Relaxed structures: PrCu2Ge2

One point defect at a time was put into PrCu2Ge2: Cu vacancy; Pr vacancy. The perfect cell has 25 atoms. Its lattice was held, and the atoms relaxed.

A neutral Pr vacancy in PrCu2Ge2 (I4/mmm), 25-atom cell, spin-polarized, relaxed in PBEsol:
{"group": "I4/m", "cell": {"a": 9.127, "c": 10.159}, "sites": [["Cu", "4d", 0, 0.5, 0.25], ["Cu", "16i", 0.1007, 0.7996, 0.2521], ["Ge", "4e", 0, 0, 0.3788], ["Ge", "16i", 0.0977, 0.2972, 0.1222], ["Pr", "8h", 0.1021, 0.3016, 0.5]]}
